Relaxed structures: ZnGa2O4

In ZnGa2O4, every Ga atom was replaced by Al or In. Each began in the structure of ZnGa2O4, and the atoms and the lattice relaxed within its symmetry.

ZnGa2O4 (Fd-3m), relaxed in revPBE+D3(BJ) (CP2K):
{"group": "Fd-3m", "origin": 2, "cell": {"a": 8.423}, "sites": [["Ga", "16c", 0, 0, 0], ["O", "32e", 0.0114, 0.0114, 0.2386], ["Zn", "8b", 0.125, 0.125, 0.625]]}

ZnAl2O4 (Fd-3m), relaxed in revPBE+D3(BJ) (CP2K):
{"group": "Fd-3m", "origin": 2, "cell": {"a": 8.091}, "sites": [["Al", "16c", 0, 0, 0], ["O", "32e", 0.0144, 0.0144, 0.2356], ["Zn", "8b", 0.125, 0.125, 0.625]]}

ZnIn2O4 (Fd-3m), relaxed in revPBE+D3(BJ) (CP2K):
{"group": "Fd-3m", "origin": 2, "cell": {"a": 9.022}, "sites": [["In", "16c", 0, 0, 0], ["O", "32e", 0.0056, 0.0056, 0.2444], ["Zn", "8b", 0.125, 0.125, 0.625]]}

ZnIn2O4 (Fd-3m), held on the lattice of ZnGa2O4, relaxed in PBEsol (VASP):
{"group": "Fd-3m", "origin": 2, "cell": {"a": 8.352}, "sites": [["In", "16c", 0, 0, 0], ["O", "32e", 0.0027, 0.0027, 0.2473], ["Zn", "8b", 0.125, 0.125, 0.625]]}

ZnIn2O4 (Fd-3m), held on the lattice of ZnGa2O4, relaxed in revPBE+D3(BJ) (CP2K):
{"group": "Fd-3m", "origin": 2, "cell": {"a": 8.423}, "sites": [["In", "16c", 0, 0, 0], ["O", "32e", 0.0026, 0.0026, 0.2474], ["Zn", "8b", 0.125, 0.125, 0.625]]}
